Relaxed structures: Na2ZrWS4

Biaxial strain was applied to Na2ZrWS4 in the (11-20) plane. Positive strain is tensile. The atoms and the rest of the lattice relaxed, so that the only stress is the imposed one.

Na2ZrWS4 (P-6m2), +0.5% biaxial strain in the (11-20) plane, relaxed in PBE (VASP):
{"group": "Amm2", "cell": {"a": 14.208, "b": 3.501, "c": 6.131}, "sites": [["Na", "4c", 0.2542, 0, 0.0006], ["S", "4c", 0.1002, 0, 0.6677], ["S", "4c", 0.3851, 0, 0.3321], ["W", "2a", 0, 0, 0.9993], ["Zr", "2b", 0.5, 0, 0.9997]]}

Na2ZrWS4 (P-6m2), +1% biaxial strain in the (11-20) plane, relaxed in PBE (VASP):
{"group": "Amm2", "cell": {"a": 14.279, "b": 3.485, "c": 6.162}, "sites": [["Na", "4c", 0.2546, 0, 0.0012], ["S", "4c", 0.0997, 0, 0.6685], ["S", "4c", 0.3855, 0, 0.3312], ["W", "2a", 0, 0, 0.9989], ["Zr", "2b", 0.5, 0, 0.9995]]}

Na2ZrWS4 (P-6m2), +1.5% biaxial strain in the (11-20) plane, relaxed in PBE (VASP):
{"group": "Amm2", "cell": {"a": 14.35, "b": 3.473, "c": 6.192}, "sites": [["Na", "4c", 0.255, 0, 0.0017], ["S", "4c", 0.0993, 0, 0.6689], ["S", "4c", 0.386, 0, 0.3304], ["W", "2a", 0, 0, 0.9986], ["Zr", "2b", 0.5, 0, 0.9993]]}

Na2ZrWS4 (P-6m2), +1.5% biaxial strain in the (11-20) plane, other dimensions held, relaxed in PBE (VASP):
{"group": "Amm2", "cell": {"a": 14.35, "b": 3.522, "c": 6.192}, "sites": [["Na", "4c", 0.2552, 0, 0.0011], ["S", "4c", 0.0987, 0, 0.6676], ["S", "4c", 0.3864, 0, 0.3321], ["W", "2a", 0, 0, 0.9987], ["Zr", "2b", 0.5, 0, 0.9999]]}
